Relaxed structures: IrZnGa4

One point defect at a time was put into IrZnGa4: Ga-on-Ir antisite; H interstitial. The perfect cell has 24 atoms. Its lattice was held, and the atoms relaxed.

IrZnGa4 (I4/mcm), relaxed in r2SCAN:
{"group": "I4/mcm", "cell": {"a": 6.321, "c": 9.864}, "sites": [["Ga", "16l", 0.1499, 0.3501, 0.1412], ["Ir", "4a", 0, 0, 0.25], ["Zn", "4c", 0, 0, 0]]}

IrZnGa4 (I4/mcm), relaxed in PBEsol:
{"group": "I4/mcm", "cell": {"a": 6.253, "c": 9.924}, "sites": [["Ga", "16l", 0.1499, 0.3501, 0.1396], ["Ir", "4a", 0, 0, 0.25], ["Zn", "4c", 0, 0, 0]]}

IrZnGa4 (I4/mcm), relaxed in r2SCAN+SOC:
{"group": "I4/mcm", "cell": {"a": 6.319, "c": 9.868}, "sites": [["Ga", "16l", 0.15, 0.35, 0.1412], ["Ir", "4a", 0, 0, 0.25], ["Zn", "4c", 0, 0, 0]]}

A neutral Ga-on-Ir antisite in IrZnGa4 (I4/mcm), 24-atom cell, relaxed in r2SCAN:
{"group": "P422", "cell": {"a": 6.321, "c": 9.864}, "sites": [["Ga", "1b", 0, 0, 0.5], ["Ga", "8p", 0.1477, 0.3507, 0.8941], ["Ga", "8p", 0.1547, 0.3671, 0.6177], ["Ir", "1a", 0, 0, 0], ["Ir", "1c", 0.5, 0.5, 0], ["Ir", "1d", 0.5, 0.5, 0.5], ["Zn", "2g", 0, 0, 0.2524], ["Zn", "2h", 0.5, 0.5, 0.2468]]}

A neutral Ga-on-Ir antisite in IrZnGa4 (I4/mcm), 24-atom cell, relaxed in PBEsol:
{"group": "P422", "cell": {"a": 6.253, "c": 9.924}, "sites": [["Ga", "1b", 0, 0, 0.5], ["Ga", "8p", 0.1481, 0.3503, 0.8917], ["Ga", "8p", 0.1548, 0.3653, 0.6181], ["Ir", "1a", 0, 0, 0], ["Ir", "1c", 0.5, 0.5, 0], ["Ir", "1d", 0.5, 0.5, 0.5], ["Zn", "2g", 0, 0, 0.2522], ["Zn", "2h", 0.5, 0.5, 0.247]]}

A neutral Ga-on-Ir antisite in IrZnGa4 (I4/mcm), 24-atom cell, relaxed in r2SCAN+SOC:
{"group": "P422", "cell": {"a": 6.319, "c": 9.868}, "sites": [["Ga", "1b", 0, 0, 0.5], ["Ga", "8p", 0.1477, 0.3506, 0.8941], ["Ga", "8p", 0.1546, 0.3671, 0.6176], ["Ir", "1a", 0, 0, 0], ["Ir", "1c", 0.5, 0.5, 0], ["Ir", "1d", 0.5, 0.5, 0.5], ["Zn", "2g", 0, 0, 0.2524], ["Zn", "2h", 0.5, 0.5, 0.2469]]}

A neutral H interstitial in IrZnGa4 (I4/mcm), 24-atom cell, relaxed in r2SCAN:
{"group": "Cmm2", "cell": {"a": 8.939, "b": 8.939, "c": 9.864}, "sites": [["Ga", "4d", 0.1477, 0, 0.1424], ["Ga", "4d", 0.1499, 0, 0.869], ["Ga", "4d", 0.1504, 0.5, 0.3603], ["Ga", "4d", 0.1607, 0.5, 0.6458], ["Ga", "4e", 0, 0.1458, 0.6516], ["Ga", "4e", 0, 0.1748, 0.3575], ["Ga", "4e", 0, 0.351, 0.8589], ["Ga", "4e", 0, 0.3534, 0.1355], ["H", "2a", 0, 0, 0.4162], ["Ir", "4c", 0.25, 0.25, 0.2533], ["Ir", "4c", 0.25, 0.25, 0.7541], ["Zn", "4c", 0.25, 0.25, 0.0035], ["Zn", "4c", 0.25, 0.25, 0.5041]]}

A neutral H interstitial in IrZnGa4 (I4/mcm), 24-atom cell, relaxed in PBEsol:
{"group": "Cmm2", "cell": {"a": 8.844, "b": 8.844, "c": 9.924}, "sites": [["Ga", "4d", 0.1482, 0, 0.1418], ["Ga", "4d", 0.1498, 0.5, 0.3621], ["Ga", "4d", 0.1499, 0, 0.8679], ["Ga", "4d", 0.1569, 0.5, 0.6429], ["Ga", "4e", 0, 0.1481, 0.6481], ["Ga", "4e", 0, 0.173, 0.3574], ["Ga", "4e", 0, 0.3507, 0.861], ["Ga", "4e", 0, 0.3533, 0.1348], ["H", "2a", 0, 0, 0.4311], ["Ir", "4c", 0.25, 0.25, 0.2526], ["Ir", "4c", 0.25, 0.25, 0.7536], ["Zn", "4c", 0.25, 0.25, 0.0029], ["Zn", "4c", 0.25, 0.25, 0.5034]]}

A neutral H interstitial in IrZnGa4 (I4/mcm), 24-atom cell, relaxed in r2SCAN+SOC:
{"group": "Cmm2", "cell": {"a": 8.936, "b": 8.936, "c": 9.868}, "sites": [["Ga", "4d", 0.1477, 0, 0.1426], ["Ga", "4d", 0.15, 0, 0.8691], ["Ga", "4d", 0.1509, 0.5, 0.3603], ["Ga", "4d", 0.1616, 0.5, 0.6456], ["Ga", "4e", 0, 0.1456, 0.6513], ["Ga", "4e", 0, 0.1757, 0.3582], ["Ga", "4e", 0, 0.3509, 0.8588], ["Ga", "4e", 0, 0.3533, 0.1357], ["H", "2a", 0, 0, 0.4143], ["Ir", "4c", 0.25, 0.25, 0.2534], ["Ir", "4c", 0.25, 0.25, 0.7542], ["Zn", "4c", 0.25, 0.25, 0.0036], ["Zn", "4c", 0.25, 0.25, 0.5042]]}
